Relaxed structures: CaAu2Al

In CaAu2Al, one Al atom in 8 was replaced by Zn or In. All runs used one cell of 32 atoms, in which the atoms and the lattice relaxed.

CaAu2Al (Pnma), relaxed in HSE06:
{"group": "Pnma", "cell": {"a": 7.563, "b": 7.175, "c": 6.067}, "sites": [["Al", "4c", 0.1292, 0.75, 0.853], ["Au", "8d", 0.1792, 0.0529, 0.0794], ["Ca", "4c", 0.0219, 0.25, 0.6519]]}

CaAu2Al (Pnma), relaxed in HISS:
{"group": "Pnma", "cell": {"a": 7.559, "b": 7.176, "c": 6.056}, "sites": [["Al", "4c", 0.1305, 0.75, 0.3534], ["Au", "8d", 0.1784, 0.0534, 0.5791], ["Ca", "4c", 0.0217, 0.25, 0.1519]]}

Zn substituting for Al in CaAu2Al (Pnma), 1 in 8, relaxed in r2SCAN:
32
Lattice="0.0151 7.1189 6.0593 0.0151 -7.1189 6.0593 7.5686 0 6.0784" pbc="T T T"
Au 1.391 -0.367 2.553
Al 0.967 1.785 3.937
Ca 0.18 -1.78 5.083
Ca 0.159 5.339 5.179
Au 2.413 -3.936 5.582
Au 2.413 0.376 5.582
Au 2.437 3.196 5.568
Au 5.127 -0.367 6.567
Al 2.814 -1.78 6.957
Al 2.84 5.339 6.952
Ca 3.63 -5.354 8.174
Zn 6.603 -1.78 8.212
Ca 3.63 1.795 8.174
Au 1.384 -3.188 8.621
Au 1.384 -0.372 8.621
Au 1.406 3.926 8.612
Au 6.226 -3.963 9.604
Au 6.226 0.403 9.604
Au 6.216 3.215 9.594
Ca 4.008 -1.78 9.982
Al 0.982 1.774 9.996
Ca 3.965 5.339 10.029
Al 4.766 -5.351 11.235
Al 4.766 1.792 11.235
Au 2.452 0.364 11.627
Au 5.178 -3.187 12.594
Au 5.178 -0.372 12.594
Au 5.142 3.926 12.627
Ca 7.414 -5.341 13.077
Ca 7.414 1.782 13.077
Al 6.636 -1.78 14.249
Au 6.231 0.345 15.653

Zn substituting for Al in CaAu2Al (Pnma), 1 in 8, relaxed in PBEsol:
32
Lattice="0.0133 7.1334 5.9027 0.0133 -7.1334 5.9027 7.5408 0 5.9192" pbc="T T T"
Au 1.378 -0.373 2.465
Al 0.937 1.782 3.822
Ca 0.197 -1.783 4.965
Ca 0.176 5.35 5.079
Au 2.408 -3.948 5.425
Au 2.408 0.382 5.425
Au 2.433 3.197 5.404
Au 5.102 -0.372 6.42
Al 2.821 -1.783 6.764
Al 2.858 5.35 6.757
Ca 3.59 -5.37 7.985
Zn 6.608 -1.783 8.009
Ca 3.59 1.803 7.985
Au 1.377 -3.189 8.394
Au 1.377 -0.377 8.394
Au 1.391 3.94 8.368
Au 6.2 -3.976 9.358
Au 6.2 0.409 9.358
Au 6.197 3.215 9.361
Ca 4.018 -1.783 9.697
Al 0.95 1.784 9.724
Ca 3.971 5.35 9.747
Al 4.721 -5.362 10.957
Al 4.721 1.796 10.957
Au 2.446 0.369 11.306
Au 5.156 -3.188 12.282
Au 5.156 -0.379 12.282
Au 5.115 3.938 12.323
Ca 7.364 -5.348 12.713
Ca 7.364 1.782 12.713
Al 6.641 -1.783 13.893
Au 6.21 0.352 15.263

Zn substituting for Al in CaAu2Al (Pnma), 1 in 8, relaxed in HSE06:
32
Lattice="0.0181 7.1742 6.0396 0.0181 -7.1742 6.0396 7.6151 0 6.0622" pbc="T T T"
Au 1.393 -0.374 2.555
Al 0.985 1.809 3.919
Ca 0.189 -1.794 5.089
Ca 0.172 5.381 5.163
Au 2.44 -3.977 5.557
Au 2.44 0.39 5.557
Au 2.466 3.215 5.554
Au 5.141 -0.378 6.542
Al 2.827 -1.794 6.922
Al 2.848 5.381 6.93
Ca 3.652 -5.392 8.162
Zn 6.643 -1.794 8.189
Ca 3.652 1.805 8.162
Au 1.381 -3.205 8.578
Au 1.381 -0.382 8.578
Au 1.411 3.961 8.594
Au 6.286 -4.005 9.592
Au 6.286 0.418 9.592
Au 6.268 3.234 9.567
Ca 4.039 -1.794 9.941
Al 1.003 1.778 9.958
Ca 3.997 5.381 9.981
Al 4.805 -5.392 11.208
Al 4.805 1.805 11.208
Au 2.485 0.372 11.593
Au 5.2 -3.204 12.558
Au 5.2 -0.383 12.558
Au 5.159 3.965 12.581
Ca 7.455 -5.39 13.028
Ca 7.455 1.803 13.028
Al 6.668 -1.794 14.211
Au 6.286 0.353 15.606

In substituting for Al in CaAu2Al (Pnma), 1 in 8, relaxed in r2SCAN:
32
Lattice="0.0337 7.1297 6.1842 0.0337 -7.1297 6.1842 7.5671 0 6.2272" pbc="T T T"
Au 1.477 -0.326 2.724
Al 1.009 1.863 4.037
Ca 0.211 5.347 5.145
Ca 0.183 -1.782 5.254
Au 2.396 -3.943 5.7
Au 2.396 0.379 5.7
Au 2.422 3.203 5.773
Au 5.125 -0.355 6.504
Al 2.861 -1.782 7.084
Al 2.796 5.347 7.156
Ca 3.683 -5.29 8.335
In 6.614 -1.782 8.339
Ca 3.683 1.725 8.335
Au 1.408 -3.192 8.727
Au 1.408 -0.373 8.727
Au 1.511 3.891 8.908
Au 6.212 3.225 9.782
Au 6.271 -4.003 9.921
Au 6.271 0.438 9.921
Al 1.043 1.701 10.221
Ca 3.959 5.347 10.193
Ca 3.962 -1.782 10.31
Al 4.755 -5.306 11.472
Al 4.755 1.741 11.472
Au 2.456 0.362 11.958
Au 5.158 3.92 12.688
Au 5.184 -3.195 12.917
Au 5.184 -0.37 12.917
Ca 7.435 -5.389 13.393
Ca 7.435 1.825 13.393
Al 6.643 -1.782 14.558
Au 6.246 0.34 15.966

In substituting for Al in CaAu2Al (Pnma), 1 in 8, relaxed in PBEsol:
32
Lattice="0.0359 7.1483 6.0301 0.0359 -7.1483 6.0301 7.5402 0 6.075" pbc="T T T"
Au 1.471 -0.331 2.655
Al 0.982 1.875 3.926
Ca 0.235 5.361 5.031
Ca 0.207 -1.787 5.144
Au 2.395 -3.96 5.544
Au 2.395 0.386 5.544
Au 2.418 3.206 5.625
Au 5.106 -0.364 6.353
Al 2.881 -1.787 6.896
Al 2.811 5.361 6.968
In 6.619 -1.787 8.146
Ca 3.652 -5.304 8.151
Ca 3.652 1.729 8.151
Au 1.395 -3.197 8.481
Au 1.395 -0.378 8.481
Au 1.507 3.905 8.685
Au 6.195 3.223 9.551
Au 6.261 -4.013 9.699
Au 6.261 0.439 9.699
Ca 3.97 5.361 9.916
Ca 3.968 -1.787 10.031
Al 1.018 1.699 9.956
Al 4.715 -5.324 11.199
Al 4.715 1.75 11.199
Au 2.454 0.369 11.655
Au 5.142 3.938 12.383
Au 5.163 -3.199 12.609
Au 5.163 -0.375 12.609
Ca 7.387 -5.411 13.043
Ca 7.387 1.837 13.043
Al 6.644 -1.787 14.208
Au 6.231 0.351 15.581

In substituting for Al in CaAu2Al (Pnma), 1 in 8, relaxed in HSE06:
32
Lattice="0.0353 7.1958 6.1504 0.0353 -7.1958 6.1504 7.605 0 6.1951" pbc="T T T"
Au 1.467 -0.337 2.715
Al 1.023 1.885 4.007
Ca 0.22 5.397 5.124
Ca 0.19 -1.799 5.24
Au 2.426 -3.989 5.657
Au 2.426 0.392 5.657
Au 2.449 3.224 5.745
Au 5.139 -0.368 6.475
Al 2.867 -1.799 7.033
Al 2.796 5.397 7.111
Ca 3.697 -5.338 8.307
In 6.641 -1.799 8.305
Ca 3.697 1.74 8.307
Au 1.403 -3.215 8.668
Au 1.403 -0.383 8.668
Au 1.503 3.935 8.865
Au 6.258 3.245 9.731
Au 6.316 -4.047 9.872
Au 6.316 0.449 9.872
Ca 3.989 5.397 10.119
Ca 3.984 -1.799 10.243
Al 1.059 1.713 10.157
Al 4.794 -5.359 11.422
Al 4.794 1.761 11.422
Au 2.484 0.374 11.895
Au 5.174 3.966 12.625
Au 5.198 -3.217 12.853
Au 5.198 -0.381 12.853
Ca 7.468 -5.443 13.309
Ca 7.468 1.845 13.309
Al 6.67 -1.799 14.489
Au 6.294 0.353 15.881

In substituting for Al in CaAu2Al (Pnma), 1 in 8, relaxed in HISS:
32
Lattice="0.0344 7.1957 6.1377 0.0344 -7.1957 6.1377 7.6008 0 6.1811" pbc="T T T"
Au 1.454 -0.343 2.708
Al 1.032 1.882 3.995
Ca 0.218 5.397 5.117
Ca 0.186 -1.799 5.229
Au 2.432 -3.993 5.643
Au 2.432 0.395 5.643
Au 2.454 3.22 5.734
Au 5.129 -0.373 6.464
Al 2.853 -1.799 7.015
Al 2.786 5.397 7.094
Ca 3.695 -5.341 8.289
In 6.626 -1.799 8.291
Ca 3.695 1.743 8.289
Au 1.395 -3.211 8.652
Au 1.395 -0.387 8.652
Au 1.489 3.941 8.845
Au 6.262 3.24 9.71
Au 6.316 -4.047 9.845
Au 6.316 0.45 9.845
Al 1.066 1.715 10.133
Ca 3.984 5.397 10.098
Ca 3.977 -1.799 10.221
Al 4.803 -5.361 11.4
Al 4.803 1.764 11.4
Au 2.489 0.377 11.872
Au 5.164 3.971 12.601
Au 5.19 -3.213 12.824
Au 5.19 -0.385 12.824
Ca 7.465 -5.443 13.28
Ca 7.465 1.845 13.28
Al 6.656 -1.799 14.462
Au 6.297 0.357 15.848
